Relaxed structures: Zr2NbCN2

In Zr2NbCN2, one N atom in 10 (site 2 of 2) was replaced by O or Cl. All runs used one cell of 30 atoms, in which the atoms and the lattice relaxed.

O substituting for N (site 2 of 2) in Zr2NbCN2 (Imm2), 1 in 10, relaxed in r2SCAN (VASP):
30
Lattice="-4.8514 -2.2941 -4.8395 -4.8514 -2.2941 4.8395 -6.4585 4.5669 0" pbc="T T T"
N -9.698 0.02 -3.221
N -6.463 -0.041 -3.221
Nb -6.456 -2.247 -3.142
Nb -9.705 2.226 -3.142
C -8.083 -2.305 -1.646
C -4.851 -2.294 -1.631
Zr -11.322 -0.025 -1.632
Zr -8.081 -0.011 -1.619
Zr -4.84 0.004 -1.632
C -8.079 2.284 -1.646
Zr -6.494 -2.289 -0.069
Zr -9.668 2.267 -0.069
Zr -9.694 -2.296 -0.045
N -12.938 -0.005 -0.006
N -9.709 -0.001 0.015
N -6.453 -0.02 0.015
N -3.223 -0.017 -0.006
Zr -6.468 2.275 -0.045
N -8.07 -2.325 1.618
O -4.851 -2.294 1.618
N -8.091 2.304 1.618
Nb -11.318 -0.169 1.703
Nb -8.081 -0.011 1.71
Nb -4.844 0.148 1.703
Zr -6.499 -2.288 3.233
C -9.711 -0.005 3.189
C -6.451 -0.016 3.189
Zr -9.663 2.266 3.233
N -4.851 -2.294 4.826
Zr -8.081 -0.011 4.781

O substituting for N (site 2 of 2) in Zr2NbCN2 (Imm2), 1 in 10, relaxed in PBEsol (VASP) (doubtful: it relaxed to a cell whose proportions differ from the given one's by over 8%):
30
Lattice="-4.8113 -2.278 -4.7982 -4.8113 -2.278 4.7982 -6.4035 4.5313 0" pbc="T T T"
N -9.614 0.011 -3.191
N -6.412 -0.035 -3.191
Nb -6.403 -2.242 -3.14
Nb -9.623 2.217 -3.14
C -8.017 -2.286 -1.639
C -4.811 -2.278 -1.623
Zr -11.228 -0.021 -1.611
Zr -8.013 -0.012 -1.597
Zr -4.798 -0.004 -1.611
C -8.009 2.262 -1.639
Zr -6.44 -2.277 -0.055
Zr -9.586 2.252 -0.055
Zr -9.615 -2.284 -0.031
N -12.828 -0.01 0.007
N -9.628 -0.005 0.022
N -6.399 -0.019 0.022
N -3.198 -0.015 0.007
N 0 0 -0.001
Zr -6.411 2.259 -0.031
N -8.006 -2.304 1.606
O -4.811 -2.278 1.604
N -8.02 2.279 1.606
Nb -11.223 -0.159 1.666
Nb -8.013 -0.012 1.669
Nb -4.803 0.135 1.666
Zr -6.441 -2.276 3.209
C -9.628 -0.01 3.153
C -6.398 -0.014 3.153
Zr -9.585 2.251 3.209
Zr -8.013 -0.012 4.752

Cl substituting for N (site 2 of 2) in Zr2NbCN2 (Imm2), 1 in 10, relaxed in r2SCAN (VASP):
30
Lattice="-4.9195 -2.3173 -4.8845 -4.9195 -2.3173 4.8845 -6.546 4.6064 0" pbc="T T T"
N -6.546 -0.101 -3.251
N -9.839 0.073 -3.251
Nb -6.543 -2.257 -3.167
Nb -9.842 2.229 -3.167
C -8.247 -2.325 -1.704
C -4.919 -2.317 -1.654
C -8.138 2.297 -1.704
Zr -11.465 -0.021 -1.642
Zr -8.192 -0.014 -1.636
Zr -4.92 -0.007 -1.642
Zr -6.686 -2.279 -0.17
Zr -9.699 2.251 -0.17
Zr -9.843 -2.338 -0.065
Zr -6.542 2.31 -0.065
N -13.065 -0.001 0.035
N -9.817 -0.008 0.002
N -6.568 -0.02 0.002
N -3.32 -0.027 0.035
N -8.193 -2.342 1.63
Cl -4.919 -2.317 1.63
N -8.192 2.314 1.63
Nb -11.487 -0.308 1.701
Nb -4.898 0.279 1.701
Nb -8.192 -0.014 1.768
C -9.849 -0.016 3.21
C -6.536 -0.013 3.21
Zr -6.73 -2.291 3.398
Zr -9.655 2.263 3.398
Zr -8.192 -0.014 4.843
N -4.919 -2.317 4.864

Cl substituting for N (site 2 of 2) in Zr2NbCN2 (Imm2), 1 in 10, relaxed in PBEsol (VASP) (doubtful: it relaxed to a cell whose proportions differ from the given one's by over 8%):
30
Lattice="-4.873 -2.2996 -4.8403 -4.873 -2.2996 4.8403 -6.4833 4.5696 0" pbc="T T T"
Nb -6.485 -2.254 -3.166
N -6.49 -0.094 -3.217
N -9.739 0.065 -3.217
Nb -9.744 2.224 -3.166
C -8.169 -2.306 -1.697
C -8.06 2.276 -1.697
C -4.873 -2.3 -1.646
Zr -11.362 -0.014 -1.619
Zr -8.115 -0.015 -1.612
Zr -4.868 -0.016 -1.619
Zr -6.62 -2.273 -0.152
Zr -9.609 2.244 -0.152
Zr -9.748 -2.325 -0.048
N -9.725 -0.011 0.013
N -6.504 -0.019 0.013
Zr -6.481 2.295 -0.048
N -12.935 -0.008 0.055
N -3.294 -0.022 0.055
N -8.118 -2.32 1.614
Cl -4.873 -2.3 1.626
N -8.111 2.29 1.614
Nb -11.367 -0.297 1.66
Nb -8.115 -0.015 1.712
Nb -4.863 0.267 1.66
C -9.75 -0.018 3.172
C -6.48 -0.012 3.172
Zr -6.66 -2.284 3.364
Zr -9.57 2.254 3.364
N -4.873 -2.3 4.833
Zr -8.115 -0.015 4.808
